Relaxed structures: TiSi

Superlattices of TiSi and ZrSi were built with (001) interfaces. Each has n planes of Ti and then n of Zr, and n was varied. Each stands free: its atoms and lattice relaxed, so the two kinds of layer share one in-plane lattice. The two pure crystals are given unstrained, in the same structure.

ZrTiSi2 (P21/m), 2 + 2 superlattice, relaxed in PBEsol (VASP):
{"group": "P2_1/m", "cell": {"a": 5.14, "b": 3.695, "c": 6.738, "beta": 91.25}, "sites": [["Si", "2e", 0.1371, 0.75, 0.55], ["Si", "2e", 0.3498, 0.75, 0.0349], ["Ti", "2e", 0.1257, 0.25, 0.8237], ["Zr", "2e", 0.37, 0.25, 0.3219]]}

ZrTiSi2 (Pmc21), 4 + 4 superlattice, relaxed in PBEsol (VASP):
{"group": "Pmc2_1", "cell": {"a": 3.701, "b": 10.238, "c": 6.74}, "sites": [["Si", "2a", 0, 0.0621, 0.5463], ["Si", "2a", 0, 0.4548, 0.0386], ["Si", "2b", 0.5, 0.2071, 0.466], ["Si", "2b", 0.5, 0.3145, 0.9486], ["Ti", "2a", 0, 0.3151, 0.6792], ["Ti", "2b", 0.5, 0.4402, 0.3156], ["Zr", "2a", 0, 0.1936, 0.1756], ["Zr", "2b", 0.5, 0.0629, 0.8302]]}
